Relaxed structures: MnCo7

In MnCo7, every Mn atom was replaced by Fe, Cu or Ta. Each began in the structure of MnCo7, and the atoms and the lattice relaxed within its symmetry.

MnCo7 (P4/mmm), spin-polarized, relaxed in PBEsol (VASP):
{"group": "P4/mmm", "cell": {"a": 3.456, "c": 6.909}, "sites": [["Co", "1b", 0, 0, 0.5], ["Co", "1c", 0.5, 0.5, 0], ["Co", "1d", 0.5, 0.5, 0.5], ["Co", "4i", 0, 0.5, 0.2508], ["Mn", "1a", 0, 0, 0]]}

TaCo7 (P4/mmm), held on the lattice of MnCo7, spin-polarized, relaxed in PBEsol (VASP):
{"group": "P4/mmm", "cell": {"a": 3.455, "c": 6.907}, "sites": [["Co", "1b", 0, 0, 0.5], ["Co", "1c", 0.5, 0.5, 0], ["Co", "1d", 0.5, 0.5, 0.5], ["Co", "4i", 0, 0.5, 0.2651], ["Ta", "1a", 0, 0, 0]]}
